Relaxed structures: Co2PdNi

One point defect at a time was put into Co2PdNi: Ni vacancy; Ni-on-Pd antisite; C interstitial. The perfect cell has 36 atoms. Its lattice was held, and the atoms relaxed.

Co2PdNi (P-6m2), spin-polarized, relaxed in r2SCAN:
{"group": "P-6m2", "cell": {"a": 2.572, "c": 8.311}, "sites": [["Co", "2i", "2/3", "1/3", 0.2357], ["Ni", "1a", 0, 0, 0], ["Pd", "1d", "1/3", "2/3", 0.5]]}

A neutral Ni vacancy in Co2PdNi (P-6m2), 36-atom cell, spin-polarized, relaxed in r2SCAN:
{"group": "P-6m2", "cell": {"a": 7.717, "c": 8.311}, "sites": [["Co", "6n", 0.2223, 0.4446, 0.2356], ["Co", "6n", 0.2232, 0.1116, 0.2314], ["Co", "6n", 0.555, 0.11, 0.236], ["Ni", "1c", "1/3", "2/3", 0], ["Ni", "1e", "2/3", "1/3", 0], ["Ni", "6l", 0.0007, 0.3328, 0], ["Pd", "3k", 0.1109, 0.2218, 0.5], ["Pd", "3k", 0.1112, 0.5556, 0.5], ["Pd", "3k", 0.4442, 0.2221, 0.5]]}

A neutral Ni vacancy in Co2PdNi (P-6m2), 36-atom cell, spin-polarized, relaxed in PBEsol:
{"group": "P-6m2", "cell": {"a": 7.685, "c": 8.215}, "sites": [["Co", "6n", 0.2179, 0.1089, 0.2318], ["Co", "6n", 0.2214, 0.4428, 0.2352], ["Co", "6n", 0.5555, 0.111, 0.2358], ["Ni", "1c", "1/3", "2/3", 0], ["Ni", "1e", "2/3", "1/3", 0], ["Ni", "6l", 0.0009, 0.3332, 0], ["Pd", "3k", 0.111, 0.222, 0.5], ["Pd", "3k", 0.1112, 0.5556, 0.5], ["Pd", "3k", 0.4435, 0.2217, 0.5]]}

A neutral Ni-on-Pd antisite in Co2PdNi (P-6m2), 36-atom cell, spin-polarized, relaxed in r2SCAN:
{"group": "P-6m2", "cell": {"a": 7.717, "c": 8.311}, "sites": [["Co", "6n", 0.1084, 0.2168, 0.2388], ["Co", "6n", 0.111, 0.5555, 0.2362], ["Co", "6n", 0.4443, 0.2222, 0.2356], ["Ni", "1b", 0, 0, 0.5], ["Ni", "3j", 0.2215, 0.1108, 0], ["Ni", "3j", 0.2217, 0.4434, 0], ["Ni", "3j", 0.5555, 0.111, 0], ["Pd", "1d", "1/3", "2/3", 0.5], ["Pd", "1f", "2/3", "1/3", 0.5], ["Pd", "6m", 0.3295, 0.0002, 0.5]]}

A neutral Ni-on-Pd antisite in Co2PdNi (P-6m2), 36-atom cell, spin-polarized, relaxed in PBEsol:
{"group": "P-6m2", "cell": {"a": 7.685, "c": 8.215}, "sites": [["Co", "6n", 0.1089, 0.2177, 0.2389], ["Co", "6n", 0.111, 0.5555, 0.2364], ["Co", "6n", 0.4442, 0.2221, 0.2359], ["Ni", "1b", 0, 0, 0.5], ["Ni", "3j", 0.2215, 0.4431, 0], ["Ni", "3j", 0.2216, 0.1108, 0], ["Ni", "3j", 0.5554, 0.1109, 0], ["Pd", "1d", "1/3", "2/3", 0.5], ["Pd", "1f", "2/3", "1/3", 0.5], ["Pd", "6m", 0.3297, 0.0002, 0.5]]}

A neutral C interstitial in Co2PdNi (P-6m2), 36-atom cell, spin-polarized, relaxed in r2SCAN:
{"group": "P3m1", "cell": {"a": 7.717, "c": 8.311}, "sites": [["C", "1a", 0, 0, 0.8674], ["Co", "3d", 0.1109, 0.5554, 0.2269], ["Co", "3d", 0.1112, 0.5556, 0.7556], ["Co", "3d", 0.1135, 0.227, 0.2272], ["Co", "3d", 0.119, 0.238, 0.7478], ["Co", "3d", 0.4448, 0.2224, 0.2272], ["Co", "3d", 0.4549, 0.2274, 0.752], ["Ni", "3d", 0.2241, 0.4481, 0.9917], ["Ni", "3d", 0.2331, 0.1165, 0.9905], ["Ni", "3d", 0.5555, 0.1111, 0.9913], ["Pd", "1a", 0, 0, 0.4841], ["Pd", "1b", "1/3", "2/3", 0.4916], ["Pd", "1c", "2/3", "1/3", 0.4869], ["Pd", "6e", 0.3336, 0.0003, 0.49]]}

A neutral C interstitial in Co2PdNi (P-6m2), 36-atom cell, spin-polarized, relaxed in PBEsol:
{"group": "P3m1", "cell": {"a": 7.685, "c": 8.215}, "sites": [["C", "1a", 0, 0, 0.8637], ["Co", "3d", 0.1101, 0.555, 0.7556], ["Co", "3d", 0.1112, 0.5556, 0.2273], ["Co", "3d", 0.1123, 0.2247, 0.2267], ["Co", "3d", 0.1181, 0.2362, 0.7478], ["Co", "3d", 0.4455, 0.2228, 0.2279], ["Co", "3d", 0.4532, 0.2266, 0.7519], ["Ni", "3d", 0.2242, 0.4484, 0.9917], ["Ni", "3d", 0.2339, 0.117, 0.991], ["Ni", "3d", 0.5558, 0.1116, 0.9916], ["Pd", "1a", 0, 0, 0.4852], ["Pd", "1b", "1/3", "2/3", 0.492], ["Pd", "1c", "2/3", "1/3", 0.4874], ["Pd", "6e", 0.3334, 0.0002, 0.4896]]}
